Relaxed structures: GaAl5P4Sb2

The amount of Mg in GaAl5P4Sb2 was varied, by putting it in place of one Al atom (site 3 of 5) in cells of 24 and 12 atoms. In each cell the atoms and the lattice relaxed.

GaAl5P4Sb2 (Cm), relaxed in PBEsol (VASP):
{"group": "Cm", "cell": {"a": 20.849, "b": 4.015, "c": 6.614, "beta": 90.01}, "sites": [["Al", "2a", 0.0458, 0.5, 0.485], ["Al", "2a", 0.1102, 0, 0.0318], ["Al", "2a", 0.2217, 0, 0.4786], ["Al", "2a", 0.3983, 0.5, 0.4849], ["Al", "2a", 0.4444, 0, 0.9901], ["Ga", "2a", 0.2794, 0.5, 0.0239], ["P", "2a", 0.0526, 0.5, 0.1259], ["P", "2a", 0.2228, 0, 0.1238], ["P", "2a", 0.392, 0.5, 0.1203], ["P", "2a", 0.4427, 0, 0.623], ["Sb", "2a", 0.1076, 0, 0.6336], ["Sb", "2a", 0.2825, 0.5, 0.6292]]}

GaAl5P4Sb2 (Cm), relaxed in LDA (CP2K):
{"group": "Cm", "cell": {"a": 20.667, "b": 3.981, "c": 6.564, "beta": 90.0}, "sites": [["Al", "2a", 0.0463, 0.5, 0.486], ["Al", "2a", 0.1102, 0, 0.0295], ["Al", "2a", 0.2218, 0, 0.4798], ["Al", "2a", 0.3979, 0.5, 0.4859], ["Al", "2a", 0.4443, 0, 0.9905], ["Ga", "2a", 0.2793, 0.5, 0.0226], ["P", "2a", 0.0527, 0.5, 0.1265], ["P", "2a", 0.2226, 0, 0.1248], ["P", "2a", 0.3919, 0.5, 0.1209], ["P", "2a", 0.4429, 0, 0.623], ["Sb", "2a", 0.1078, 0, 0.6325], ["Sb", "2a", 0.2822, 0.5, 0.628]]}

Mg substituting for Al (site 3 of 5) in GaAl5P4Sb2 (Cm), 10% Mg, relaxed in r2SCAN (VASP):
24
Lattice="-0.0025 3.9096 6.7173 0.0048 3.9098 -6.7175 -10.6333 -1.9577 0.0057" pbc="T T T"
Sb -8.347 1.945 -4.353
Sb -4.526 3.882 -4.256
Al -2.134 3.918 -3.262
Al -9.681 3.872 -3.24
Mg -6.018 1.956 -3.077
P -9.547 0.018 -0.867
P -9.544 3.886 -0.864
P -5.921 5.866 -0.861
P -2.316 3.91 -0.839
P -5.943 1.955 -0.668
Al -8.306 5.863 -0.257
Al -8.285 1.951 -0.155
Ga -4.689 0.007 -0.141
Ga -4.688 3.904 -0.147
Al -1.184 1.958 0.054
Al -1.184 5.861 0.053
Sb -8.301 1.951 2.495
P -1.166 1.967 2.512
Sb -4.539 3.938 2.457
P -1.186 5.851 2.511
Al -5.891 1.956 3.505
Al -9.7 3.936 3.473
Al -2.156 3.901 3.467
P -2.317 3.909 5.887

Mg substituting for Al (site 3 of 5) in GaAl5P4Sb2 (Cm), 10% Mg, relaxed in PBEsol (VASP):
24
Lattice="0.0008 3.8923 6.7087 0.0021 3.893 -6.7091 -10.6181 -1.95 0.0011" pbc="T T T"
Sb -8.329 1.936 -4.386
Sb -4.519 3.818 -4.256
Al -2.13 3.896 -3.256
Al -9.678 3.84 -3.246
Mg -6.054 1.955 -3.019
P -9.539 0.024 -0.87
P -9.535 3.862 -0.871
P -5.901 5.84 -0.882
P -2.319 3.894 -0.838
P -5.925 1.946 -0.612
Al -8.285 5.836 -0.301
Ga -4.672 -0.007 -0.147
Al -8.275 1.942 -0.144
Ga -4.671 3.901 -0.149
Al -1.187 1.949 0.054
Al -1.181 5.835 0.055
Sb -8.282 1.937 2.502
P -1.176 1.959 2.5
Sb -4.536 3.972 2.452
P -1.18 5.823 2.501
Al -5.853 1.945 3.468
Al -9.681 3.929 3.463
Al -2.155 3.887 3.465
P -2.316 3.89 5.88

Mg substituting for Al (site 3 of 5) in GaAl5P4Sb2 (Cm), 10% Mg, relaxed in LDA (CP2K):
24
Lattice="-0.0017 3.8698 6.6552 0.0045 3.8698 -6.6552 -10.5287 -1.9384 0.0049" pbc="T T T"
Sb -8.271 1.922 -4.322
Sb -4.477 3.846 -4.217
Al -9.581 3.828 -3.216
Al -2.116 3.879 -3.231
Mg -5.963 1.938 -3.054
P -9.455 0.02 -0.86
P -9.451 3.844 -0.857
P -5.856 5.806 -0.855
P -2.298 3.87 -0.831
P -5.881 1.934 -0.651
Al -8.219 5.802 -0.259
Ga -4.636 0.002 -0.139
Al -8.202 1.931 -0.14
Ga -4.636 3.867 -0.144
Al -1.175 1.938 0.056
Al -1.174 5.801 0.055
Sb -4.492 3.896 2.435
Sb -8.22 1.93 2.479
P -1.155 1.948 2.487
P -1.178 5.79 2.486
Al -9.602 3.897 3.436
Al -2.141 3.861 3.436
Al -5.831 1.935 3.461
P -2.299 3.869 5.833

Mg substituting for Al (site 3 of 5) in GaAl5P4Sb2 (Cm), 20% Mg, spin-polarized, relaxed in r2SCAN (VASP):
12
Lattice="0 3.8346 0 -0.0139 0 6.7978 10.7905 -1.9173 -0.022" pbc="T T T"
Al 9.587 0 0.016
Sb 2.329 0 2.426
Sb 6.272 1.917 2.435
P 9.609 0 2.496
Al 0.905 1.917 3.521
Al 8.631 1.917 3.484
Mg 4.714 0 3.658
P 1.068 1.917 5.898
P 8.417 1.917 5.909
P 4.734 0 6.086
Al 2.353 0 6.58
Ga 6.023 1.917 6.643

Mg substituting for Al (site 3 of 5) in GaAl5P4Sb2 (Cm), 20% Mg, spin-polarized, relaxed in PBEsol (VASP):
12
Lattice="0 3.8184 0 -0.0062 0 6.7913 10.7648 -1.9092 -0.0098" pbc="T T T"
Al 9.557 0 0.031
Sb 2.337 0 2.417
Sb 6.267 1.909 2.432
P 9.585 0 2.494
Al 0.904 1.909 3.519
Al 8.616 1.909 3.498
Mg 4.715 0 3.669
P 1.062 1.909 5.895
P 8.392 1.909 5.915
P 4.734 0 6.099
Al 2.354 0 6.566
Ga 6.022 1.909 6.642

Mg substituting for Al (site 3 of 5) in GaAl5P4Sb2 (Cm), 20% Mg, spin-polarized, relaxed in LDA (CP2K):
12
Lattice="0 3.7973 0 -0.009 0 6.7377 10.6749 -1.8986 -0.0144" pbc="T T T"
Al 9.481 0 0.024
Sb 2.3 0 2.401
Sb 6.213 1.899 2.415
P 9.503 0 2.474
Al 0.899 1.899 3.487
Al 8.535 1.899 3.46
Mg 4.666 0 3.625
P 1.06 1.899 5.847
P 8.325 1.899 5.863
P 4.694 0 6.046
Al 2.336 0 6.526
Ga 5.973 1.899 6.593
